Relaxed structures: ScC2

In ScC2, every C atom was replaced by B, Si or Ge. Each began in the structure of ScC2, and the atoms and the lattice relaxed within its symmetry.

ScC2 (C2/m), relaxed in r2SCAN (VASP):
{"group": "C2/m", "cell": {"a": 4.82, "b": 4.733, "c": 5.95, "beta": 98.44}, "sites": [["C", "4i", 0.0925, 0.5, 0.0917], ["C", "4i", 0.2192, 0.5, 0.3133], ["Sc", "4i", 0.2132, 0, 0.3133]]}

ScC2 (C2/m), relaxed in LDA (CP2K):
{"group": "C2/m", "cell": {"a": 4.716, "b": 4.627, "c": 5.861, "beta": 98.17}, "sites": [["C", "4i", 0.0948, 0.5, 0.0929], ["C", "4i", 0.2182, 0.5, 0.3164], ["Sc", "4i", 0.2114, 0, 0.3114]]}

ScB2 (Cmcm), unstable to distortion according to a learned potential, relaxed in PBEsol (our DFT code):
{"group": "Cmcm", "cell": {"a": 4.887, "b": 4.796, "c": 5.86}, "sites": [["B", "8f", 0, 0.405, 0.6145], ["Sc", "4c", 0, 0.1213, 0.25]]}

ScB2 (started in Cmcm), unstable to distortion according to a learned potential, relaxed in r2SCAN (VASP):
{"group": "C2/m", "cell": {"a": 4.847, "b": 5.009, "c": 5.88, "beta": 90.01}, "sites": [["B", "4i", 0.0914, 0.5, 0.1153], ["B", "4i", 0.0915, 0.5, 0.3848], ["Sc", "4i", 0.1202, 0, 0.25]]}

ScSi2 (C2/m), unstable to distortion according to a learned potential, relaxed in PBEsol (our DFT code):
{"group": "C2/m", "cell": {"a": 5.205, "b": 5.26, "c": 7.633, "beta": 97.55}, "sites": [["Sc", "4i", 0.1958, 0.5, 0.7138], ["Si", "4i", 0.1823, 0, 0.6242], ["Si", "4i", 0.2435, 0.5, 0.0701]]}

ScSi2 (C2/m), unstable to distortion according to a learned potential, relaxed in r2SCAN (VASP):
{"group": "C2/m", "cell": {"a": 5.325, "b": 5.371, "c": 7.66, "beta": 98.2}, "sites": [["Sc", "4i", 0.1978, 0.5, 0.7117], ["Si", "4i", 0.1838, 0, 0.6292], ["Si", "4i", 0.2328, 0.5, 0.0686]]}

ScGe2 (C2/m), relaxed in PBEsol (our DFT code):
{"group": "C2/m", "cell": {"a": 5.423, "b": 5.423, "c": 7.924, "beta": 90.11}, "sites": [["Ge", "4i", 0.2484, 0, 0.6458], ["Ge", "4i", 0.2499, 0.5, 0.052], ["Sc", "4i", 0.2485, 0.5, 0.6991]]}

ScGe2 (C2/m), relaxed in r2SCAN (VASP):
{"group": "C2/m", "cell": {"a": 5.501, "b": 5.502, "c": 8.008, "beta": 90.02}, "sites": [["Ge", "4i", 0.2499, 0, 0.6574], ["Ge", "4i", 0.2499, 0.5, 0.0445], ["Sc", "4i", 0.2499, 0.5, 0.6877]]}

ScGe2 (C2/m), relaxed in LDA (CP2K):
{"group": "C2/m", "cell": {"a": 5.379, "b": 5.379, "c": 7.813, "beta": 90.04}, "sites": [["Ge", "4i", 0.2496, 0, 0.6479], ["Ge", "4i", 0.2499, 0.5, 0.0514], ["Sc", "4i", 0.2497, 0.5, 0.697]]}

ScB2 (C2/m), held on the lattice of ScC2, relaxed in PBEsol (our DFT code):
{"group": "C2/m", "cell": {"a": 4.759, "b": 4.676, "c": 5.914, "beta": 98.21}, "sites": [["B", "4i", 0.0629, 0.5, 0.1285], ["B", "4i", 0.0958, 0.5, 0.3955], ["Sc", "4i", 0.0992, 0, 0.2537]]}

ScB2 (C2/m), held on the lattice of ScC2, relaxed in r2SCAN (VASP):
{"group": "C2/m", "cell": {"a": 4.819, "b": 4.733, "c": 5.952, "beta": 98.44}, "sites": [["B", "4i", 0.0481, 0.5, 0.1293], ["B", "4i", 0.0889, 0.5, 0.3934], ["Sc", "4i", 0.0901, 0, 0.2596]]}
